Relaxed structures: Na2CO3

The amount of B in Na2CO3 was varied, by putting it in place of one C atom in cells of 48 and 24 atoms. In each cell the atoms and the lattice relaxed.

B substituting for C in Na2CO3 (C2/m), 12.5% B, spin-polarized, relaxed in PBEsol (VASP):
48
Lattice="-1.3608 5.3104 5.8563 -1.3608 -5.3104 5.8563 8.8688 0 0.007" pbc="T T T"
O 6.751 0 1.007
C 5.543 0 1.474
Na 2.572 0 1.58
O 4.935 -1.12 1.715
O 4.935 1.12 1.715
Na -0.662 0 2.949
O 2.592 -1.178 4.113
O 2.592 1.178 4.113
O 6.976 -1.53 4.157
O 6.976 1.53 4.157
Na 0.497 -2.701 4.332
Na 4.917 0 4.349
Na 0.497 2.701 4.332
C 6.4 -2.665 4.403
B 1.961 0 4.391
C 6.4 2.665 4.403
O 5.199 -2.699 4.883
O 0.7 0 4.92
O 5.199 2.699 4.883
Na 3.079 -2.64 5.857
Na 7.49 0 5.872
Na 3.079 2.64 5.857
O 0.95 -2.668 6.837
O 5.395 0 6.844
O 0.95 2.668 6.837
C -0.255 -2.657 7.311
Na 1.2 0 7.315
C 4.192 0 7.324
C -0.255 2.657 7.311
Na 5.664 -2.673 7.38
Na 5.664 2.673 7.38
O -0.887 -3.77 7.525
O -0.887 3.77 7.525
O -0.842 -1.532 7.585
O 3.587 -1.12 7.57
O 3.587 1.12 7.57
O -0.842 1.532 7.585
Na 2.393 -2.628 8.779
Na 6.826 0 8.78
Na 2.393 2.628 8.779
O 5.673 -1.541 10.01
O 1.222 -1.117 10.04
O 1.222 1.117 10.04
O 5.673 1.541 10.01
Na 3.561 0 10.219
C 0.606 0 10.265
O -0.613 0 10.701
Na -2.718 0 11.708

B substituting for C in Na2CO3 (C2/m), 25% B, spin-polarized, relaxed in PBEsol (VASP):
24
Lattice="0 -5.3333 0 3.0757 2.6667 5.8523 -5.8102 2.6667 5.8512" pbc="T T T"
O 0.492 -3.786 1.692
O 0.492 -1.547 1.692
Na -0.67 0 2.939
O -1.86 -1.546 4.148
O -1.86 1.546 4.148
Na 0.493 -2.667 4.307
C -2.464 -2.667 4.398
Na -3.961 0 4.358
B 1.961 0 4.395
O -3.662 -2.667 4.884
O 0.699 0 4.919
Na -1.387 0 5.857
O -3.505 0 6.826
O 0.949 2.667 6.854
C -4.71 0 7.3
Na 1.218 0 7.321
C -0.258 2.667 7.318
Na -3.235 2.667 7.435
O -0.868 -1.548 7.559
O -0.868 1.548 7.559
Na -2.035 0 8.772
O -3.211 1.494 9.966
O -3.211 3.84 9.966
Na -2.718 0 11.683
